Relaxed structures: Zr3SiC

The amount of As in Zr3SiC was varied, by putting it in place of one Si atom in cells of 30 and 20 atoms. In each cell the atoms and the lattice relaxed.

Zr3SiC (Cmcm), relaxed in BEEF-vdW (VASP):
{"group": "Cmcm", "cell": {"a": 3.492, "b": 11.185, "c": 8.831}, "sites": [["C", "4a", 0, 0, 0], ["Si", "4c", 0, 0.2507, 0.25], ["Zr", "4c", 0, 0.0579, 0.75], ["Zr", "8f", 0, 0.3685, 0.5508]]}

Zr3SiC (Cmcm), relaxed in HSE06 (our DFT code):
{"group": "Cmcm", "cell": {"a": 3.474, "b": 11.178, "c": 8.788}, "sites": [["C", "4a", 0, 0, 0], ["Si", "4c", 0, 0.2507, 0.25], ["Zr", "4c", 0, 0.0577, 0.75], ["Zr", "8f", 0, 0.3693, 0.5503]]}

As substituting for Si in Zr3SiC (Cmcm), 16.7% As, relaxed in r2SCAN (our DFT code):
{"group": "Amm2", "cell": {"a": 8.805, "b": 10.515, "c": 11.186}, "sites": [["As", "2b", 0.5, 0, 0.5856], ["C", "4c", 0.251, 0, 0.3336], ["C", "8f", 0.2502, 0.1666, 0.8333], ["Si", "2a", 0, 0, 0.083], ["Si", "4d", 0, 0.1669, 0.5822], ["Si", "4e", 0.5, 0.1658, 0.0839], ["Zr", "2a", 0, 0, 0.3922], ["Zr", "2b", 0.5, 0, 0.2726], ["Zr", "4c", 0.197, 0, 0.7027], ["Zr", "4c", 0.301, 0, 0.9648], ["Zr", "4d", 0, 0.1662, 0.8919], ["Zr", "4e", 0.5, 0.1674, 0.7747], ["Zr", "8f", 0.1992, "1/6", 0.202], ["Zr", "8f", 0.3009, 0.1675, 0.4644]]}

As substituting for Si in Zr3SiC (Cmcm), 16.7% As, relaxed in PBEsol (our DFT code):
{"group": "Amm2", "cell": {"a": 8.758, "b": 10.39, "c": 11.066}, "sites": [["As", "2b", 0.5, 0, 0.5853], ["C", "4c", 0.2509, 0, 0.3334], ["C", "8f", 0.2502, 0.1667, 0.8334], ["Si", "2a", 0, 0, 0.0838], ["Si", "4d", 0, 0.1668, 0.5831], ["Si", "4e", 0.5, 0.1656, 0.0829], ["Zr", "2a", 0, 0, 0.3908], ["Zr", "2b", 0.5, 0, 0.2737], ["Zr", "4c", 0.1985, 0, 0.7024], ["Zr", "4c", 0.3002, 0, 0.965], ["Zr", "4d", 0, 0.1664, 0.8906], ["Zr", "4e", 0.5, 0.1676, 0.7759], ["Zr", "8f", 0.2, 0.1667, 0.2017], ["Zr", "8f", 0.3007, 0.1671, 0.4648]]}

As substituting for Si in Zr3SiC (Cmcm), 16.7% As, relaxed in BEEF-vdW (VASP):
{"group": "Amm2", "cell": {"a": 8.822, "b": 10.51, "c": 11.169}, "sites": [["As", "2b", 0.5, 0, 0.5852], ["C", "4c", 0.2509, 0, 0.3334], ["C", "8f", 0.2501, 0.1666, 0.8334], ["Si", "2a", 0, 0, 0.0834], ["Si", "4d", 0, 0.167, 0.5826], ["Si", "4e", 0.5, 0.1659, 0.0834], ["Zr", "2a", 0, 0, 0.3915], ["Zr", "2b", 0.5, 0, 0.2731], ["Zr", "4c", 0.1971, 0, 0.7024], ["Zr", "4c", 0.3008, 0, 0.9653], ["Zr", "4d", 0, 0.1662, 0.8913], ["Zr", "4e", 0.5, 0.1676, 0.7758], ["Zr", "8f", 0.1994, 0.1667, 0.2015], ["Zr", "8f", 0.3005, 0.1675, 0.4647]]}

As substituting for Si in Zr3SiC (Cmcm), 16.7% As, relaxed in HSE06 (our DFT code):
{"group": "Amm2", "cell": {"a": 8.775, "b": 10.466, "c": 11.139}, "sites": [["As", "2b", 0.5, 0, 0.5852], ["C", "4c", 0.2511, 0, 0.3334], ["C", "8f", 0.2502, 0.1666, 0.8334], ["Si", "2a", 0, 0, 0.0837], ["Si", "4d", 0, 0.1668, 0.5827], ["Si", "4e", 0.5, 0.1659, 0.0834], ["Zr", "2a", 0, 0, 0.3914], ["Zr", "2b", 0.5, 0, 0.2731], ["Zr", "4c", 0.1981, 0, 0.7029], ["Zr", "4c", 0.3005, 0, 0.9646], ["Zr", "4d", 0, 0.1663, 0.8913], ["Zr", "4e", 0.5, 0.1672, 0.7752], ["Zr", "8f", 0.1998, 0.1668, 0.2023], ["Zr", "8f", 0.3005, 0.1674, 0.4643]]}

As substituting for Si in Zr3SiC (Cmcm), 25% As, relaxed in r2SCAN (our DFT code):
20
Lattice="1.7565 5.5876 0 -7.0235 -0.0007 0 3.5118 0.0004 8.7984" pbc="T T T"
C -1.756 5.585 -0.001
C 1.757 5.587 0.013
Zr -3.504 4.123 0.451
Zr -0.007 4.126 0.45
Zr -3.505 0.651 2.2
Zr -0.007 0.686 2.2
As -5.262 2.773 2.2
Si -1.758 2.789 2.2
Zr -3.504 4.123 3.948
Zr -0.007 4.126 3.949
C -1.756 5.585 4.4
C 1.757 5.587 4.386
Zr -1.758 1.467 4.851
Zr 1.758 1.455 4.865
Si 0 2.802 6.599
Si 3.511 2.802 6.599
Zr -1.755 4.929 6.604
Zr 1.756 4.929 6.594
Zr -1.754 1.455 8.332
Zr 1.754 1.467 8.347

As substituting for Si in Zr3SiC (Cmcm), 25% As, relaxed in PBEsol (our DFT code):
20
Lattice="1.7351 5.5329 0 -6.9391 -0.0004 0 3.4696 0.0002 8.7481" pbc="T T T"
C 0 0 0.012
Zr -3.465 4.079 0.448
Zr -0.004 4.082 0.447
Zr -3.464 0.636 2.187
Zr -0.006 0.669 2.187
As -5.199 2.75 2.187
Si -1.738 2.768 2.187
Zr -3.465 4.079 3.927
Zr -0.004 4.082 3.927
C 0 0 4.362
C -1.735 5.53 4.375
Zr 1.737 1.445 4.829
Zr -1.737 1.455 4.818
Si 0 2.768 6.56
Si 3.47 2.769 6.562
Zr -1.734 4.892 6.565
Zr 1.735 4.892 6.557
Zr -1.733 1.445 8.294
Zr 1.733 1.455 8.304
C 1.735 5.53 8.747

As substituting for Si in Zr3SiC (Cmcm), 25% As, relaxed in BEEF-vdW (VASP):
20
Lattice="1.755 5.5845 0 -7.0179 -0.0006 0 3.5089 0.0003 8.8159" pbc="T T T"
C 1.755 5.583 0.012
Zr -3.5 4.117 0.45
Zr -0.008 4.12 0.449
Zr -3.5 0.643 2.204
Zr -0.009 0.675 2.204
As -5.258 2.775 2.204
Si -1.757 2.79 2.204
Zr -3.5 4.117 3.958
Zr -0.008 4.12 3.959
C -1.754 5.583 4.41
C 1.755 5.583 4.396
Zr -1.756 1.471 4.861
Zr 1.756 1.459 4.876
Si 0 2.799 6.612
Si 3.509 2.799 6.612
Zr -1.754 4.932 6.617
Zr 1.755 4.932 6.607
Zr -1.753 1.458 8.348
Zr 1.753 1.471 8.363
C 1.755 5.583 8.814

As substituting for Si in Zr3SiC (Cmcm), 25% As, relaxed in HSE06 (our DFT code):
20
Lattice="1.748 5.5688 0 -6.9899 -0.0007 0 3.4949 0.0003 8.7648" pbc="T T T"
C -1.747 5.566 0
C 1.748 5.568 0.012
Zr -3.488 4.112 0.444
Zr -0.006 4.116 0.443
Zr -3.492 0.646 2.191
Zr -0.003 0.678 2.191
As -5.238 2.768 2.191
Si -1.749 2.782 2.191
Zr -3.488 4.112 3.938
Zr -0.006 4.116 3.939
C -1.747 5.566 4.383
C 1.748 5.568 4.37
Zr 1.749 1.448 4.838
Zr -1.749 1.458 4.825
Si 0 2.788 6.573
Si 3.494 2.788 6.574
Zr -1.747 4.918 6.578
Zr 1.748 4.918 6.569
Zr -1.745 1.447 8.31
Zr 1.746 1.458 8.322
